Relaxed structures: Li2SnI4

The Li and Sn atoms of Li2SnI4 were arranged in different patterns on the sites that they share. All patterns used one cell of 14 atoms with 6 of these sites, and the atoms and the lattice relaxed.

Li2SnI4 (P-1), C2/m order, relaxed in PBEsol (VASP):
{"group": "P-1", "cell": {"a": 4.384, "b": 7.321, "c": 8.142, "alpha": 66.25, "beta": 74.39, "gamma": 89.99}, "sites": [["I", "2i", 0.127, 0.4632, 0.7459], ["I", "2i", 0.3596, 0.023, 0.2811], ["Li", "2i", 0.2689, 0.3144, 0.4626], ["Sn", "1a", 0, 0, 0]]}

Li2SnI4 (P1), P1 order with 38% unlike pairs, relaxed in PBEsol (VASP):
14
Lattice="7.8871 2.1989 -0.7972 5.2162 -2.1203 6.172 2.6238 -4.3196 -6.9799" pbc="T T T"
Li 6.069 -4.135 -5.272
I 11.25 -1.988 -4.798
I 7.085 -2.096 -3.722
Li 4.602 -2.069 -2.366
I 10.056 -0.045 -1.199
I 9.925 -4.223 -1.106
Li 7.871 -2.068 -0.983
Sn 7.905 2.108 -0.833
I 5.663 -4.197 -0.381
I 5.686 -0.111 -0.311
Li 11.243 -2.187 0.814
I 8.581 -2.204 2.07
I 4.491 -2.14 3.043
Sn 9.683 -0.01 3.812
